Monoclinic Ag2AuSn from first principles

Ag2AuSn was modelled from Ag2CuSn (Pm; itself made from Ag3Sn by substitution) by replacing Cu by Au.

PBEsol: plane-wave DFT (our DFT code), gave the structure
MACE-MPA-0: machine-learned potential, relaxed for itself

Computing times, on virtual CPUs of a shared Intel Xeon (Granite Rapids) server
Method | k-points | One run
PBEsol (our DFT code) | 8×8×7 | 2.1 min on 4 CPUs
r2SCAN (VASP) | 8×8×7 | not given
MACE-MPA-0 | n/a | under 1 s on 1 CPU
One run is the wall time to compute the 8-atom cell from scratch, at fixed geometry with those k-points, plus any analysis of its bands, orbitals and charges, which differs between methods.

The density of states is a broadened average over interpolated bands, and can be 20% or more from the value at the Fermi level itself.

data_Ag2AuSn
_symmetry_space_group_name_H-M 'Pm'
_symmetry_Int_Tables_number 6
_cell_length_a 5.187
_cell_length_b 4.791
_cell_length_c 5.883
_cell_angle_alpha 90
_cell_angle_beta 90.62
_cell_angle_gamma 90
loop_
_atom_site_label
_atom_site_fract_x
_atom_site_fract_y
_atom_site_fract_z
Au1 0.323 0.5 0.0072
Au2 0.839 0.5 0.7467
Ag1 0.6746 0 0.4957
Ag2 0.1613 0 0.2532
Ag3 0.8387 0.5 0.2479
Ag4 0.1618 0 0.7477
Sn1 0.6618 0 0.997
Sn2 0.3397 0.5 0.5045

At 0 K, MACE-MPA-0 finds no imaginary vibration in a supercell of 64 atoms.

Property | PBEsol | MACE-MPA-0
Formation energy (eV/atom) | −0.079 | −0.056
Volume per atom (Å³) | 18.27 | 19.52
Bulk modulus (GPa) | n/a | 71
Density of states at E_F (states/eV per atom) | 0.29 | n/a

It has no band gap in PBEsol.